Relaxed structures: WTaTe4

In WTaTe4, one Ta atom in 4 was replaced by V, Fe or Bi. All runs used one cell of 24 atoms, in which the atoms and the lattice relaxed.

V substituting for Ta in WTaTe4 (P-6m2), 1 in 4, spin-polarized, relaxed in rev-vdW-DF2 (VASP):
{"group": "P-6m2", "cell": {"a": 7.188, "c": 13.985}, "sites": [["Ta", "3k", 0.5074, 0.0147, 0.5], ["Te", "2g", 0, 0, 0.1281], ["Te", "2h", "1/3", "2/3", 0.3719], ["Te", "6n", 0.0002, 0.5001, 0.1289], ["Te", "6n", 0.326, 0.163, 0.3672], ["V", "1b", 0, 0, 0.5], ["W", "1c", "1/3", "2/3", 0], ["W", "3j", 0.3341, 0.1671, 0]]}

Fe substituting for Ta in WTaTe4 (P-6m2), 1 in 4, relaxed in rev-vdW-DF2 (VASP) (doubtful):
{"group": "P-6m2", "cell": {"a": 7.152, "c": 13.979}, "sites": [["Fe", "1b", 0, 0, 0.5], ["Ta", "3k", 0.0091, 0.5045, 0.5], ["Te", "2g", 0, 0, 0.1291], ["Te", "2h", "1/3", "2/3", 0.3635], ["Te", "6n", 0.3195, 0.1597, 0.373], ["Te", "6n", 0.5002, 0.0004, 0.1293], ["W", "1c", "1/3", "2/3", 0], ["W", "3j", 0.333, 0.1665, 0]]}

Bi substituting for Ta in WTaTe4 (P-6m2), 1 in 4, relaxed in rev-vdW-DF2 (VASP):
{"group": "P-6m2", "cell": {"a": 7.302, "c": 14.163}, "sites": [["Bi", "1b", 0, 0, 0.5], ["Ta", "3k", 0.5118, 0.0235, 0.5], ["Te", "2g", 0, 0, 0.1256], ["Te", "2h", "1/3", "2/3", 0.3768], ["Te", "6n", 0.0005, 0.5002, 0.1256], ["Te", "6n", 0.3587, 0.1794, 0.3584], ["W", "1c", "1/3", "2/3", 0], ["W", "3j", 0.3334, 0.1667, 0]]}
